Relaxed structures: Li2CoNiO4

The crystal structure of Li2CoNiO4 was changed from Imma (form 1) to C2/m, Pmm2 or Imma (form 2). The composition was held, and the atoms and the lattice relaxed within each structure's symmetry.

Li2CoNiO4 (C2/m), spin-polarized, relaxed in PBEsol (VASP):
{"group": "C2/m", "cell": {"a": 9.384, "b": 2.812, "c": 4.972, "beta": 99.4}, "sites": [["Co", "2d", 0, 0.5, 0.5], ["Li", "4i", 0.2484, 0.5, 0.2564], ["Ni", "2a", 0, 0, 0], ["O", "4i", 0.1071, 0.5, 0.8587], ["O", "4i", 0.1122, 0, 0.3848]]}
